Relaxed structures: PtNiGe2

Films of PtNiGe2 with (010) faces were cut to different thicknesses. Each has the bulk's composition, and bare surfaces. Indices refer to the conventional cell of the ordered crystal (Pmc21). The in-plane lattice was held at the bulk's, and all atoms relaxed.

PtNiGe2 (Pmc21), relaxed in PBEsol (Quantum ESPRESSO):
{"group": "Pmc2_1", "cell": {"a": 3.544, "b": 5.958, "c": 5.528}, "sites": [["Ge", "2a", 0, 0.3164, 0.1823], ["Ge", "2b", 0.5, 0.1408, 0.8113], ["Ni", "2a", 0, 0.0546, 0.5066], ["Pt", "2b", 0.5, 0.4315, 0.4999]]}

The (010) surface of PtNiGe2 (Pmc21), 6.0 Å film, relaxed in PBE (CP2K):
8
Lattice="5.6271 0 0 0 3.6212 0 0 0 18.1499" pbc="T T F"
Pt 5.472 1.811 6.761
Ge 3.846 0 7.044
Ge 1.836 1.811 8.176
Ni 0.099 0 8.79
Ni 2.913 0 9.36
Ge 4.65 1.811 9.974
Ge 1.033 0 11.106
Pt 2.659 1.811 11.389

The (010) surface of PtNiGe2 (Pmc21), 11.9 Å film, relaxed in PBE (CP2K):
16
Lattice="5.6271 0 0 0 3.6212 0 0 0 24.1144" pbc="T T F"
Pt 5.441 1.811 6.707
Ge 3.796 0 6.933
Ge 1.816 1.811 8.093
Ni 0.042 0 8.725
Ni 2.883 0 9.322
Ge 4.562 1.811 9.862
Ge 1.102 0 10.934
Pt 2.866 1.811 11.683
Pt 0.052 1.811 12.432
Ge 3.915 0 13.18
Ge 1.749 1.811 14.252
Ni 0.07 0 14.793
Ni 2.856 0 15.389
Ge 4.629 1.811 16.021
Ge 0.982 0 17.181
Pt 2.628 1.811 17.408

The (010) surface of PtNiGe2 (Pmc21), 17.9 Å film, relaxed in PBE (CP2K):
24
Lattice="5.6271 0 0 0 3.6212 0 0 0 30.0789" pbc="T T F"
Pt 5.42 1.811 6.649
Ge 3.77 0 6.875
Ge 1.8 1.811 8.031
Ni 0.03 0 8.663
Ni 2.865 0 9.267
Ge 4.547 1.811 9.787
Ge 1.077 0 10.877
Pt 2.854 1.811 11.607
Pt 0.044 1.811 12.39
Ge 3.904 0 13.097
Ge 1.767 1.811 14.167
Ni 0.056 0 14.726
Ni 2.87 0 15.353
Ge 4.581 1.811 15.912
Ge 1.09 0 16.982
Pt 2.858 1.811 17.689
Pt 0.041 1.811 18.472
Ge 3.891 0 19.202
Ge 1.733 1.811 20.292
Ni 0.051 0 20.812
Ni 2.844 0 21.415
Ge 4.614 1.811 22.048
Ge 0.957 0 23.204
Pt 2.607 1.811 23.43
